Relaxed structures: CdHgZnSe3

One point defect at a time was put into CdHgZnSe3: Zn vacancy; Cd vacancy; Hg vacancy. The perfect cell has 30 atoms. Its lattice was held, and the atoms relaxed.

A neutral Zn vacancy in CdHgZnSe3 (Imm2), 30-atom cell, relaxed in PBEsol (VASP):
29
Lattice="-8.3852 -4.1989 0 4.1926 -8.3979 0 -6.2889 2.0995 9.003" pbc="T T T"
Cd -8.385 -4.199 0.05
Cd -4.143 -8.431 0.151
Cd -0.06 -8.414 0.154
Cd -4.132 -4.183 0.154
Cd -0.05 -4.166 0.151
Se -6.289 -8.398 1.697
Se 2.107 -8.366 1.676
Se -6.3 -4.231 1.676
Se -2.103 -8.353 1.77
Se -2.09 -4.244 1.77
Zn -6.28 -2.088 2.911
Zn -2.105 -2.111 2.911
Zn -6.29 -10.488 3.07
Zn -6.288 -6.308 3.07
Se -4.132 -6.29 4.2
Se -0.06 -6.307 4.2
Se -8.415 -6.292 4.329
Se -8.355 -2.106 4.329
Se -4.193 -2.099 4.301
Hg -8.361 -8.495 5.845
Hg -4.217 -8.301 5.845
Hg -4.222 -4.271 5.849
Hg -4.163 0.072 5.849
Hg -8.385 -4.199 5.972
Se -10.481 -8.385 7.485
Se -6.289 -8.398 7.525
Se -6.289 -0.013 7.485
Se -10.501 -4.202 7.561
Se -6.269 -4.196 7.561

A neutral Cd vacancy in CdHgZnSe3 (Imm2), 30-atom cell, relaxed in PBEsol (VASP):
29
Lattice="-8.3852 -4.1989 0 4.1926 -8.3979 0 -6.2889 2.0995 9.003" pbc="T T T"
Cd 0.014 -8.52 0.006
Cd -4.206 -8.276 0.006
Cd -8.27 -4.189 0.125
Cd -0.116 -4.209 0.125
Se -6.31 -8.376 1.646
Se 2.118 -8.42 1.646
Se -6.108 -4.189 1.61
Se -2.277 -4.209 1.61
Se -2.096 -8.398 1.651
Zn -2.09 -6.258 2.94
Zn -6.285 -6.235 2.943
Zn -2.1 -2.162 2.943
Zn -6.295 -2.14 2.94
Zn -6.289 -10.497 2.963
Se -8.385 -6.298 4.307
Se -4.193 -6.332 4.311
Se 0.006 -6.294 4.301
Se -8.391 -2.103 4.301
Se -4.192 -2.066 4.311
Hg -4.193 -4.199 5.909
Hg -8.229 -8.384 5.967
Hg -4.33 -8.382 6.005
Hg -8.542 -4.213 5.967
Hg -4.055 -0.016 6.005
Se -10.451 -8.363 7.51
Se -6.319 -4.234 7.51
Se -6.289 0 7.51
Se -6.296 -8.707 7.685
Se -10.474 -3.889 7.685

A neutral Hg vacancy in CdHgZnSe3 (Imm2), 30-atom cell, spin-polarized, relaxed in PBEsol (VASP):
29
Lattice="-8.3852 -4.1989 0 4.1926 -8.3979 0 -6.2889 2.0995 9.003" pbc="T T T"
Cd -4.208 -12.521 0.034
Cd -4.19 -8.492 0.045
Cd -0.003 -8.304 0.045
Cd 0.016 -4.274 0.034
Cd -4.193 -4.199 0.076
Se -6.28 -8.392 1.702
Se -2.096 -8.398 1.679
Se 2.087 -8.404 1.702
Se -6.313 -4.192 1.665
Se -2.072 -4.206 1.665
Zn -6.289 -10.497 3.03
Zn -6.254 -6.29 3.038
Zn -2.156 -6.302 3.029
Zn -6.229 -2.096 3.029
Zn -2.131 -2.108 3.038
Se -8.385 -6.298 4.339
Se -0.023 -6.316 4.345
Se -8.362 -2.082 4.345
Se -4.202 -6.075 4.373
Se -4.183 -2.322 4.373
Hg -4.198 -8.242 5.831
Hg -4.188 -0.155 5.831
Hg -8.564 -8.4 6.031
Hg -8.206 -4.197 6.031
Se -5.982 -4.194 7.405
Se -2.403 -4.204 7.405
Se -6.318 -8.375 7.501
Se -10.453 -4.222 7.501
Se -6.289 0 7.506
